Relaxed structures: ZrNbNiP

One point defect at a time was put into ZrNbNiP: Zr vacancy; Ni-on-Zr antisite. The perfect cell has 32 atoms. Its lattice was held, and the atoms relaxed.

ZrNbNiP (P21/m), relaxed in PBEsol:
{"group": "P2_1/m", "cell": {"a": 5.108, "b": 3.551, "c": 7.139, "beta": 110.32}, "sites": [["Nb", "2e", 0.1998, 0.25, 0.9265], ["Ni", "2e", 0.3594, 0.75, 0.2023], ["P", "2e", 0.3586, 0.75, 0.7235], ["Zr", "2e", 0.2025, 0.25, 0.4206]]}

A neutral Zr vacancy in ZrNbNiP (P21/m), 32-atom cell, relaxed in r2SCAN:
31
Lattice="2.5035 -3.5667 -6.7652 -2.6445 3.5667 -6.7571 5.148 7.1334 -0.0081" pbc="T T T"
Ni 1.115 0.99 -12.172
P 2.495 2.679 -11.693
Zr 4.999 6.205 -10.681
Zr 2.487 0.913 -9.614
Zr 2.487 4.431 -9.609
P -0.086 4.447 -8.662
P -0.103 0.875 -8.633
P 5.045 4.459 -8.637
Ni 1.196 -0.917 -8.068
Ni 1.132 2.655 -8.105
Ni 1.157 6.263 -8.143
Nb 3.749 -0.877 -7.318
Nb 3.703 6.224 -7.255
Nb -1.412 2.694 -7.169
Nb 3.736 2.659 -7.238
Nb 1.276 0.925 -6.289
Nb 6.427 4.407 -6.274
Nb 1.282 4.461 -6.277
Nb 1.288 8.031 -6.259
Ni 3.765 0.809 -5.419
Ni 3.866 4.465 -5.389
Ni 3.869 8.013 -5.395
P -0.047 2.698 -4.862
P 5.095 2.65 -4.871
P 5.137 6.239 -4.916
Zr 2.495 2.717 -3.935
Zr 2.502 6.245 -3.936
Zr 0.035 0.877 -2.857
Zr 5.188 4.479 -2.855
P 2.558 4.481 -1.887
Ni 3.826 6.264 -1.392

A neutral Zr vacancy in ZrNbNiP (P21/m), 32-atom cell, relaxed in PBEsol:
31
Lattice="2.4766 -3.5513 -6.6959 -2.6314 3.5513 -6.6936 5.1079 7.1025 -0.0024" pbc="T T T"
Ni 1.09 0.991 -12.018
P 2.477 2.665 -11.574
Zr 4.945 6.18 -10.564
Zr 2.464 0.906 -9.519
Zr 2.466 4.412 -9.518
P -0.096 4.427 -8.58
P -0.118 0.879 -8.546
P 4.991 4.436 -8.543
Ni 1.149 6.234 -8.061
Ni 1.169 -0.909 -7.997
Ni 1.125 2.646 -8.046
Nb 3.709 -0.88 -7.241
Nb 3.698 2.639 -7.161
Nb 3.663 6.2 -7.186
Nb -1.412 2.695 -7.11
Nb 1.264 0.926 -6.224
Nb 1.26 4.432 -6.213
Nb 6.377 4.388 -6.203
Nb 1.268 8.003 -6.194
Ni 3.726 0.796 -5.335
Ni 3.824 4.449 -5.336
Ni 3.823 7.977 -5.342
P 5.104 6.215 -4.866
P 5.049 2.639 -4.819
P -0.055 2.687 -4.818
Zr 2.466 2.703 -3.89
Zr 2.48 6.218 -3.887
Zr 0.033 0.874 -2.832
Zr 5.147 4.463 -2.831
P 2.531 4.456 -1.865
Ni 3.797 6.231 -1.379

A neutral Ni-on-Zr antisite in ZrNbNiP (P21/m), 32-atom cell, relaxed in r2SCAN:
32
Lattice="2.5035 -3.5667 -6.7652 -2.6445 3.5667 -6.7571 5.148 7.1334 -0.0081" pbc="T T T"
Ni 1.106 1.034 -12.126
P 2.558 2.66 -11.715
Zr 4.994 6.213 -10.689
Zr 2.504 0.916 -9.625
Zr 2.497 4.406 -9.631
P -0.092 4.437 -8.672
P -0.097 0.87 -8.641
P 5.035 4.451 -8.635
Ni 1.116 2.645 -8.199
Ni 1.174 6.229 -8.158
Ni 1.187 -0.915 -8.071
Nb 3.754 -0.889 -7.339
Nb 3.712 6.225 -7.258
Nb 3.734 2.635 -7.238
Nb -1.407 2.688 -7.198
Nb 1.308 0.93 -6.284
Nb 1.292 4.417 -6.289
Nb 6.453 4.405 -6.277
Nb 1.292 8.035 -6.273
Ni 3.77 0.742 -5.357
Ni 3.908 4.479 -5.39
Ni 3.902 7.994 -5.394
P 5.089 2.632 -4.892
P -0.074 2.71 -4.884
P 5.206 6.246 -4.881
Zr 2.49 2.692 -3.956
Zr 2.534 6.235 -3.937
Ni 2.221 -0.634 -3.717
Zr 5.188 4.467 -2.859
Zr 0.009 0.898 -2.848
P 2.569 4.462 -1.896
Ni 3.825 6.257 -1.4

A neutral Ni-on-Zr antisite in ZrNbNiP (P21/m), 32-atom cell, relaxed in PBEsol:
32
Lattice="2.4766 -3.5513 -6.6959 -2.6314 3.5513 -6.6936 5.1079 7.1025 -0.0024" pbc="T T T"
Ni 1.084 1.035 -11.977
P 2.534 2.654 -11.592
Zr 4.939 6.197 -10.575
Ni -0.404 2.71 -10.328
Zr 2.478 0.916 -9.533
Zr 2.479 4.397 -9.537
P -0.115 0.896 -8.569
P -0.098 4.417 -8.603
P 4.988 4.436 -8.544
Ni 1.123 2.646 -8.12
Ni 1.161 6.21 -8.071
Ni 1.161 -0.893 -8.01
Nb 3.715 -0.888 -7.261
Nb 3.698 2.623 -7.159
Nb 3.673 6.212 -7.196
Nb -1.405 2.695 -7.145
Nb 1.289 0.931 -6.217
Nb 1.266 4.402 -6.223
Nb 6.402 4.407 -6.203
Nb 1.272 8.009 -6.208
Ni 3.723 0.732 -5.282
Ni 3.858 4.466 -5.341
Ni 3.852 7.967 -5.344
P 5.041 2.625 -4.842
P -0.078 2.702 -4.841
P 5.162 6.222 -4.83
Zr 2.46 2.681 -3.909
Zr 2.508 6.216 -3.888
Zr 0.016 0.893 -2.831
Zr 5.136 4.446 -2.836
P 2.537 4.444 -1.873
Ni 3.797 6.232 -1.383
